CaAlBiO (P63mc)

CaAlBiO was modelled from CaAlAsO (P63mc) by replacing As by Bi.

Method
r2SCAN: meta-GGA DFT (VASP), gave the structure
HSE06: hybrid DFT (VASP), at the r2SCAN geometry

Computing times, on virtual CPUs of a shared Intel Xeon server
Method | k-points | One run
r2SCAN (VASP) | 8×8×2 | 3.9 min on 1 CPU
mBJ (VASP) | 8×8×2 | 3.7 min on 1 CPU
HSE06 (VASP) | 4×4×1 | 2.8 min on 2 CPUs
N12-SX (VASP) | 4×4×1 | 3.7 min on 2 CPUs
One run is the wall time to compute the 8-atom cell from scratch, at fixed geometry with those k-points, plus any analysis of its bands, orbitals and charges, which differs between methods.

Spin-orbit coupling is left out of the properties listed below, though the crystal holds Bi. For the thermal conductivity, force constants were fitted to randomly displaced supercells, with k-meshes of their own, for the phonons' Boltzmann equation with three-phonon, four-phonon and isotope scattering. The crystal is perfect, ordered and at its 0 K volume, and conduction and scattering by electrons are left out. With r2SCAN or PBEsol, half of about 90 measured crystals came within a fifth and nine in ten within a factor of 2, not counting the softest and most anharmonic, for which no value is given. Heat that tunnels between modes is added, by Wigner's formula. Where no program gave Born charges under r2SCAN, PBEsol's were used, which in eleven tests changed a value by up to 4%. Where vibrations are sensitive to thermal motion, as here, PBEsol has typically come out a sixth too low. A learned potential lacks long-range dipole forces, and is typically 10 to 25% from DFT.

Properties
Method | Band gap (eV) | Formation energy (eV/atom) | Volume per atom (Å³) | Mean lattice thermal conductivity at 300 K (W/(m K))
r2SCAN | 1.22 | −1.670 | 22.58 | 2.70
HSE06 | 1.43 | n/a | n/a | n/a

In r2SCAN the gap is direct; the valence edge is mainly Bi p; the conduction edge is mainly Ca s, Bi s and O s. The machine-learned potential PET-MAD-S 1.6+D3(BJ) disagrees on the mean lattice thermal conductivity at 300 K, giving 4.33 W/(m K). PBEsol in the program VASP disagrees on the band gap, giving 0.67 eV.

Stability
At 0 K, r2SCAN finds no imaginary vibration at the zone centre.

Structure
The crystal is hexagonal (P63mc). Its primitive cell in extended XYZ format, in Å:
8
Lattice="4.1897 0 0 -2.0948 3.6284 0 0 0 11.8813" pbc="T T T"
O 0 0 0.707
O 0 0 6.648
Al 0 0 2.46
Al 0 0 8.4
Ca 0 2.419 0.141
Ca 2.095 1.209 6.082
Bi 0 2.419 3.633
Bi 2.095 1.209 9.574